Ir2RhAg (P3m1)

Ir2RhAg was built from Ru2RhAg (P3m1; itself made from Rh by substitution) by replacing Ru by Ir.

How was it computed?
PBEsol: plane-wave DFT, gave the structure
PET-OMat-S: machine-learned potential, relaxed for itself

Computing times, on virtual CPUs of a shared Intel Xeon (Granite Rapids) server
Method | k-points | One run
PBEsol | 15×15×4 | 49 s on 1 CPU
r2SCAN | 15×15×4 | 52 s on 1 CPU
PET-OMat-S | n/a | under 1 s on 1 CPU
One run is the wall time to compute the 4-atom cell from scratch, at fixed geometry with those k-points, plus any analysis of its bands, orbitals and charges, which differs between methods.

The plasma energy is the unscreened one, from the bands' slopes on the Fermi surface, which was sampled on a fine grid of its own, and not on the k-mesh. It is not the plasmon's energy, which is shifted by transitions between bands. Among metals that have been measured, Drude fits to optical data mostly come within 10% of such values for simple and noble metals. They are up to about 40% lower for transition metals and their compounds, and lower still for strongly correlated ones. The mean over directions is a root mean square. Spin-orbit coupling can matter with Ir: in tests on metals with 5d elements, it lowered the plasma energy by 5% typically and 17% at most. The resistivity is only the part that phonons cause in a perfect, ordered crystal, by the Boltzmann equation with harmonic phonons and no thermal expansion. In tests, half of 39 compounds measured 1.2 to 2 times PBEsol's, in part from their defects. A third measured more, carbides often several times as much, and a few somewhat less. Spin-orbit coupling is left out, and can matter with Ir: in tests with Ta, W, Re, Ir and Pt, leaving it out put the resistivity 4 to 36% low. The mean over directions is the inverse of the mean conductivity, and is near a polycrystal's value.

What does the calculation predict?
Property | Method and value
Formation energy (eV/atom) | PBEsol gives 0.148, PET-OMat-S gives 0.148
Volume per atom (Å³) | PBEsol gives 14.50, PET-OMat-S gives 15.11
Resistivity from phonons at 300 K (mean over directions), in μΩ cm | PBEsol gives 8.5
Drude plasma energy (mean over directions), in eV | PBEsol gives 7.13

It has no band gap in PBEsol, and the states at the Fermi level are mainly Ir d and Rh d.

What is known of its stability?
At 0 K, PBEsol finds no imaginary vibration in a supercell of 128 atoms. In PBEsol it is unstable against its elements.

Where are the atoms?
data_Ir2RhAg
_symmetry_space_group_name_H-M 'P3m1'
_symmetry_Int_Tables_number 156
_cell_length_a 2.72
_cell_length_b 2.72
_cell_length_c 9.049
_cell_angle_alpha 90
_cell_angle_beta 90
_cell_angle_gamma 120
loop_
_atom_site_label
_atom_site_fract_x
_atom_site_fract_y
_atom_site_fract_z
Ir1 0 0 0.001
Ir2 0.6667 0.3333 0.7628
Rh1 0.3333 0.6667 0.2381
Ag1 0 0 0.4982